Relaxed structures: HfNi7As2

Films of HfNi7As2 with (100) faces were cut to different thicknesses. Each has the bulk's composition, and bare surfaces. Indices refer to the conventional cell of the ordered crystal (I4/mmm). The in-plane lattice was held at the bulk's, and all atoms relaxed.

The (100) surface of HfNi7As2 (I4/mmm), 3.7 Å film, relaxed in r2SCAN:
20
Lattice="3.6978 0 0 0 19.0264 0 0 0 14.8611" pbc="T T F"
Hf 1.849 9.513 6.042
Ni 0 7.674 6.27
Ni 0 11.352 6.27
As 1.849 3.149 6.644
As 1.849 15.877 6.644
Ni 0 4.435 6.765
Ni 0 14.592 6.765
Ni 0 1.793 6.975
Ni 0 17.233 6.975
Ni 1.849 0 7.087
Ni 0 9.513 7.774
Ni 1.849 7.72 7.887
Ni 1.849 11.307 7.887
Ni 1.849 5.078 8.096
Ni 1.849 13.948 8.096
As 0 6.364 8.217
As 0 12.662 8.217
Ni 1.849 1.839 8.591
Ni 1.849 17.188 8.591
Hf 0 0 8.819

The (100) surface of HfNi7As2 (I4/mmm), 3.7 Å film, relaxed in PBEsol:
20
Lattice="3.7224 0 0 0 18.5369 0 0 0 14.8611" pbc="T T F"
Hf 1.861 9.268 6.259
As 1.861 3.146 6.444
As 1.861 15.391 6.444
Ni 0 7.391 6.467
Ni 0 11.146 6.467
Ni 0 4.425 6.723
Ni 0 14.112 6.723
Ni 0 1.806 6.812
Ni 0 16.731 6.812
Ni 1.861 0 6.91
Ni 1.861 7.462 8.049
Ni 0 9.268 7.951
Ni 1.861 11.075 8.049
Ni 1.861 4.844 8.138
Ni 1.861 13.693 8.138
Ni 1.861 1.878 8.394
As 0 6.123 8.417
As 0 12.414 8.417
Ni 1.861 16.659 8.394
Hf 0 0 8.602

The (100) surface of HfNi7As2 (I4/mmm), 5.6 Å film, relaxed in r2SCAN:
30
Lattice="3.6978 0 0 0 19.0264 0 0 0 16.7222" pbc="T T F"
As 1.849 3.158 6.383
As 1.849 15.869 6.383
Hf 1.849 9.513 6.524
Ni 1.849 0 6.595
Ni 0 1.869 6.572
Ni 0 17.158 6.572
Ni 0 4.442 6.714
Ni 0 7.699 6.699
Ni 0 11.327 6.699
Ni 0 14.585 6.714
Hf 0 0 8.361
Ni 1.849 1.895 8.361
Ni 1.849 4.62 8.361
As 0 6.063 8.361
Ni 1.849 7.662 8.361
Ni 0 9.513 8.361
Ni 1.849 11.365 8.361
As 0 12.963 8.361
Ni 1.849 14.407 8.361
Ni 1.849 17.132 8.361
Ni 0 4.442 10.008
Ni 0 7.699 10.023
Ni 0 11.327 10.023
Ni 0 14.585 10.008
Ni 1.849 0 10.127
Ni 0 1.869 10.15
Hf 1.849 9.513 10.198
Ni 0 17.158 10.15
As 1.849 3.158 10.339
As 1.849 15.869 10.339

The (100) surface of HfNi7As2 (I4/mmm), 5.6 Å film, relaxed in PBEsol:
30
Lattice="3.7224 0 0 0 18.5369 0 0 0 16.7222" pbc="T T F"
As 1.861 3.066 6.355
As 1.861 15.471 6.355
Hf 1.861 9.268 6.532
Ni 1.861 0 6.598
Ni 0 1.802 6.552
Ni 0 16.735 6.552
Ni 0 4.33 6.705
Ni 0 7.478 6.683
Ni 0 11.059 6.683
Ni 0 14.207 6.705
Hf 0 0 8.361
Ni 1.861 1.871 8.361
Ni 1.861 4.497 8.361
As 0 5.903 8.361
Ni 1.861 7.443 8.361
Ni 0 9.268 8.361
Ni 1.861 11.094 8.361
As 0 12.634 8.361
Ni 1.861 14.04 8.361
Ni 1.861 16.666 8.361
Ni 0 4.33 10.017
Ni 0 7.478 10.039
Ni 0 11.059 10.039
Ni 0 14.207 10.017
Ni 1.861 0 10.124
Ni 0 1.802 10.171
Hf 1.861 9.268 10.19
Ni 0 16.735 10.171
As 1.861 3.066 10.367
As 1.861 15.471 10.367

The (100) surface of HfNi7As2 (I4/mmm), 7.4 Å film, relaxed in r2SCAN:
40
Lattice="3.6978 0 0 0 19.0264 0 0 0 18.5832" pbc="T T F"
Hf 1.849 9.513 6.242
Ni 0 1.265 6.306
Ni 0 17.761 6.306
Ni 0 7.746 6.406
Ni 0 11.28 6.406
As 1.849 2.513 6.669
As 1.849 16.514 6.669
Ni 1.849 0 6.882
As 0 5.854 7.724
As 0 13.173 7.724
Ni 0 3.341 7.774
Ni 0 15.685 7.774
Ni 1.849 7.582 8
Ni 0 9.513 8.043
Ni 1.849 11.444 8
Ni 1.849 4.783 8.547
Ni 1.849 14.244 8.547
Hf 0 0 8.716
Ni 1.849 2.106 9.001
Ni 1.849 16.921 9.001
Ni 0 7.407 9.583
Ni 0 11.619 9.583
Hf 1.849 9.513 9.867
Ni 0 4.731 10.036
Ni 0 14.296 10.036
Ni 1.849 0 10.541
Ni 0 1.931 10.583
Ni 0 17.096 10.583
Ni 1.849 6.172 10.81
Ni 1.849 12.854 10.81
As 1.849 3.66 10.86
As 1.849 15.367 10.86
Ni 0 9.513 11.701
As 0 7 11.914
As 0 12.026 11.914
Ni 1.849 1.767 12.177
Ni 1.849 17.259 12.177
Hf 0 0 12.342
Ni 1.849 8.248 12.277
Ni 1.849 10.778 12.277

The (100) surface of HfNi7As2 (I4/mmm), 7.4 Å film, relaxed in PBEsol:
40
Lattice="3.7224 0 0 0 18.5369 0 0 0 18.5832" pbc="T T F"
Hf 1.861 9.268 6.248
Ni 0 1.239 6.289
Ni 0 17.298 6.289
Ni 0 7.537 6.387
Ni 0 11 6.387
As 1.861 2.47 6.691
As 1.861 16.067 6.691
Ni 1.861 0 6.884
As 0 5.684 7.722
As 0 12.853 7.722
Ni 0 3.214 7.834
Ni 0 15.323 7.834
Ni 1.861 7.352 7.993
Ni 0 9.268 8.043
Ni 1.861 11.185 7.993
Ni 1.861 4.642 8.548
Ni 1.861 13.895 8.548
Hf 0 0 8.714
Ni 1.861 2.032 9.016
Ni 1.861 16.505 9.016
Ni 0 7.236 9.568
Ni 0 11.301 9.568
Hf 1.861 9.268 9.87
Ni 0 4.627 10.035
Ni 0 13.91 10.035
Ni 1.861 0 10.54
Ni 0 1.917 10.59
Ni 0 16.62 10.59
Ni 1.861 6.055 10.749
Ni 1.861 12.482 10.749
As 1.861 3.585 10.861
As 1.861 14.952 10.861
Ni 0 9.268 11.699
As 0 6.799 11.892
As 0 11.738 11.892
Ni 1.861 1.732 12.196
Ni 1.861 16.805 12.196
Hf 0 0 12.335
Ni 1.861 8.03 12.294
Ni 1.861 10.507 12.294
